Relaxed structures: Zr2NbSb

In Zr2NbSb, every Nb atom was replaced by V, Mo or Ta. Each began in the structure of Zr2NbSb, and the atoms and the lattice relaxed within its symmetry.

Zr2NbSb (P4/mmm), relaxed in SOGGA (VASP):
{"group": "P4/mmm", "cell": {"a": 3.62, "c": 6.182}, "sites": [["Nb", "1c", 0.5, 0.5, 0], ["Sb", "1d", 0.5, 0.5, 0.5], ["Zr", "2g", 0, 0, 0.2475]]}

Zr2VSb (P4/mmm), relaxed in PBEsol (Quantum ESPRESSO):
{"group": "P4/mmm", "cell": {"a": 3.569, "c": 6.097}, "sites": [["Sb", "1d", 0.5, 0.5, 0.5], ["V", "1c", 0.5, 0.5, 0], ["Zr", "2g", 0, 0, 0.2423]]}

Zr2VSb (P4/mmm), relaxed in SOGGA (VASP):
{"group": "P4/mmm", "cell": {"a": 3.559, "c": 6.089}, "sites": [["Sb", "1d", 0.5, 0.5, 0.5], ["V", "1c", 0.5, 0.5, 0], ["Zr", "2g", 0, 0, 0.2428]]}

Zr2MoSb (P4/mmm), relaxed in PBEsol (Quantum ESPRESSO):
{"group": "P4/mmm", "cell": {"a": 3.587, "c": 6.116}, "sites": [["Mo", "1c", 0.5, 0.5, 0], ["Sb", "1d", 0.5, 0.5, 0.5], ["Zr", "2g", 0, 0, 0.2401]]}

Zr2MoSb (P4/mmm), relaxed in SOGGA (VASP):
{"group": "P4/mmm", "cell": {"a": 3.578, "c": 6.103}, "sites": [["Mo", "1c", 0.5, 0.5, 0], ["Sb", "1d", 0.5, 0.5, 0.5], ["Zr", "2g", 0, 0, 0.2405]]}

Zr2TaSb (P4/mmm), relaxed in PBEsol (Quantum ESPRESSO):
{"group": "P4/mmm", "cell": {"a": 3.614, "c": 6.243}, "sites": [["Sb", "1d", 0.5, 0.5, 0.5], ["Ta", "1c", 0.5, 0.5, 0], ["Zr", "2g", 0, 0, 0.2489]]}

Zr2TaSb (P4/mmm), relaxed in SOGGA (VASP):
{"group": "P4/mmm", "cell": {"a": 3.606, "c": 6.231}, "sites": [["Sb", "1d", 0.5, 0.5, 0.5], ["Ta", "1c", 0.5, 0.5, 0], ["Zr", "2g", 0, 0, 0.2494]]}

Zr2TaSb (P4/mmm), relaxed in rSCAN (VASP):
{"group": "P4/mmm", "cell": {"a": 3.648, "c": 6.31}, "sites": [["Sb", "1d", 0.5, 0.5, 0.5], ["Ta", "1c", 0.5, 0.5, 0], ["Zr", "2g", 0, 0, 0.2492]]}

Zr2VSb (P4/mmm), held on the lattice of Zr2NbSb, relaxed in r2SCAN (VASP):
{"group": "P4/mmm", "cell": {"a": 3.669, "c": 6.28}, "sites": [["Sb", "1d", 0.5, 0.5, 0.5], ["V", "1c", 0.5, 0.5, 0], ["Zr", "2g", 0, 0, 0.243]]}

Zr2VSb (P4/mmm), held on the lattice of Zr2NbSb, relaxed in PBEsol (Quantum ESPRESSO):
{"group": "P4/mmm", "cell": {"a": 3.63, "c": 6.193}, "sites": [["Sb", "1d", 0.5, 0.5, 0.5], ["V", "1c", 0.5, 0.5, 0], ["Zr", "2g", 0, 0, 0.2425]]}

Zr2VSb (P4/mmm), held on the lattice of Zr2NbSb, relaxed in SOGGA (VASP):
{"group": "P4/mmm", "cell": {"a": 3.62, "c": 6.182}, "sites": [["Sb", "1d", 0.5, 0.5, 0.5], ["V", "1c", 0.5, 0.5, 0], ["Zr", "2g", 0, 0, 0.243]]}
